Relaxed structures: TaMoSi

In TaMoSi, every Mo atom was replaced by Ti, V or W. Each began in the structure of TaMoSi, and the atoms and the lattice relaxed within its symmetry.

TaMoSi (P-62m), relaxed in PBEsol (VASP):
{"group": "P-62m", "cell": {"a": 6.896, "c": 3.292}, "sites": [["Mo", "3g", 0, 0.7405, 0.5], ["Si", "1a", 0, 0, 0], ["Si", "2d", "1/3", "2/3", 0.5], ["Ta", "3f", 0, 0.4009, 0]]}

TaMoSi (P-62m), relaxed in OFR2 (VASP):
{"group": "P-62m", "cell": {"a": 6.896, "c": 3.3}, "sites": [["Mo", "3g", 0, 0.7404, 0.5], ["Si", "1a", 0, 0, 0], ["Si", "2d", "1/3", "2/3", 0.5], ["Ta", "3f", 0, 0.4012, 0]]}

TaTiSi (P-62m), relaxed in PBEsol (VASP):
{"group": "P-62m", "cell": {"a": 6.739, "c": 3.523}, "sites": [["Si", "1a", 0, 0, 0], ["Si", "2d", "1/3", "2/3", 0.5], ["Ta", "3f", 0, 0.413, 0], ["Ti", "3g", 0, 0.7469, 0.5]]}

TaTiSi (P-62m), relaxed in OFR2 (VASP):
{"group": "P-62m", "cell": {"a": 6.746, "c": 3.534}, "sites": [["Si", "1a", 0, 0, 0], ["Si", "2d", "1/3", "2/3", 0.5], ["Ta", "3f", 0, 0.4133, 0], ["Ti", "3g", 0, 0.7469, 0.5]]}

TaWSi (P-62m), relaxed in r2SCAN (VASP):
{"group": "P-62m", "cell": {"a": 6.922, "c": 3.318}, "sites": [["Si", "1a", 0, 0, 0], ["Si", "2d", "1/3", "2/3", 0.5], ["Ta", "3f", 0, 0.4002, 0], ["W", "3g", 0, 0.7409, 0.5]]}

TaWSi (P-62m), relaxed in PBEsol (VASP):
{"group": "P-62m", "cell": {"a": 6.908, "c": 3.294}, "sites": [["Si", "1a", 0, 0, 0], ["Si", "2d", "1/3", "2/3", 0.5], ["Ta", "3f", 0, 0.3995, 0], ["W", "3g", 0, 0.7405, 0.5]]}

TaWSi (P-62m), relaxed in OFR2 (VASP):
{"group": "P-62m", "cell": {"a": 6.905, "c": 3.302}, "sites": [["Si", "1a", 0, 0, 0], ["Si", "2d", "1/3", "2/3", 0.5], ["Ta", "3f", 0, 0.3998, 0], ["W", "3g", 0, 0.7406, 0.5]]}

TaTiSi (P-62m), held on the lattice of TaMoSi, relaxed in r2SCAN (VASP):
{"group": "P-62m", "cell": {"a": 6.918, "c": 3.317}, "sites": [["Si", "1a", 0, 0, 0], ["Si", "2d", "1/3", "2/3", 0.5], ["Ta", "3f", 0, 0.4106, 0], ["Ti", "3g", 0, 0.739, 0.5]]}

TaTiSi (P-62m), held on the lattice of TaMoSi, relaxed in PBEsol (VASP):
{"group": "P-62m", "cell": {"a": 6.896, "c": 3.292}, "sites": [["Si", "1a", 0, 0, 0], ["Si", "2d", "1/3", "2/3", 0.5], ["Ta", "3f", 0, 0.4079, 0], ["Ti", "3g", 0, 0.7382, 0.5]]}

TaTiSi (P-62m), held on the lattice of TaMoSi, relaxed in OFR2 (VASP):
{"group": "P-62m", "cell": {"a": 6.896, "c": 3.3}, "sites": [["Si", "1a", 0, 0, 0], ["Si", "2d", "1/3", "2/3", 0.5], ["Ta", "3f", 0, 0.4096, 0], ["Ti", "3g", 0, 0.7386, 0.5]]}
